Relaxed structures: MgTiO3

In MgTiO3, every Ti atom was replaced by Ge, Zr, Sn or Hf. Each began in the structure of MgTiO3, and the atoms and the lattice relaxed within its symmetry.

MgTiO3 (P4mm), unstable to distortion according to a learned potential, relaxed in PBE+D3(BJ) (our DFT code):
{"group": "P4mm", "cell": {"a": 3.698, "c": 4.56}, "sites": [["Mg", "1b", 0.5, 0.5, 0.785], ["O", "1a", 0, 0, 0.4954], ["O", "2c", 0, 0.5, 0.9807], ["Ti", "1a", 0, 0, 0.1183]]}

MgGeO3 (P4mm), unstable to distortion according to a learned potential, relaxed in LDA (VASP):
{"group": "P4mm", "cell": {"a": 3.451, "c": 4.582}, "sites": [["Ge", "1a", 0, 0, 0.134], ["Mg", "1b", 0.5, 0.5, 0.7404], ["O", "1a", 0, 0, 0.512], ["O", "2c", 0, 0.5, 0.9868]]}

MgZrO3 (P4mm), unstable to distortion according to a learned potential, relaxed in PBE+D3(BJ) (our DFT code):
{"group": "P4mm", "cell": {"a": 3.892, "c": 4.716}, "sites": [["Mg", "1b", 0.5, 0.5, 0.7905], ["O", "1a", 0, 0, 0.5177], ["O", "2c", 0, 0.5, 0.9676], ["Zr", "1a", 0, 0, 0.1166]]}

MgSnO3 (P4mm), unstable to distortion according to a learned potential, relaxed in PBE+D3(BJ) (our DFT code):
{"group": "P4mm", "cell": {"a": 3.734, "c": 4.984}, "sites": [["Mg", "1b", 0.5, 0.5, 0.7706], ["O", "1a", 0, 0, 0.5231], ["O", "2c", 0, 0.5, 0.9651], ["Sn", "1a", 0, 0, 0.1361]]}

MgSnO3 (P4mm), unstable to distortion according to a learned potential, relaxed in LDA (VASP):
{"group": "P4mm", "cell": {"a": 3.693, "c": 4.847}, "sites": [["Mg", "1b", 0.5, 0.5, 0.7671], ["O", "1a", 0, 0, 0.5302], ["O", "2c", 0, 0.5, 0.9644], ["Sn", "1a", 0, 0, 0.134]]}

MgHfO3 (P4mm), unstable to distortion according to a learned potential, relaxed in PBE+D3(BJ) (our DFT code) (doubtful):
{"group": "P4mm", "cell": {"a": 3.956, "c": 4.406}, "sites": [["Hf", "1a", 0, 0, 0.0975], ["Mg", "1b", 0.5, 0.5, 0.7864], ["O", "1a", 0, 0, 0.5318], ["O", "2c", 0, 0.5, 0.9721]]}

MgHfO3 (P4mm), held on the lattice of MgTiO3, relaxed in PBE+D3(BJ) (our DFT code):
{"group": "P4mm", "cell": {"a": 3.699, "c": 4.558}, "sites": [["Hf", "1a", 0, 0, 0.1267], ["Mg", "1b", 0.5, 0.5, 0.7553], ["O", "1a", 0, 0, 0.5451], ["O", "2c", 0, 0.5, 0.9665]]}

MgHfO3 (P4mm), held on the lattice of MgTiO3, relaxed in LDA (VASP):
{"group": "P4mm", "cell": {"a": 3.667, "c": 4.36}, "sites": [["Hf", "1a", 0, 0, 0.121], ["Mg", "1b", 0.5, 0.5, 0.7518], ["O", "1a", 0, 0, 0.5557], ["O", "2c", 0, 0.5, 0.9657]]}
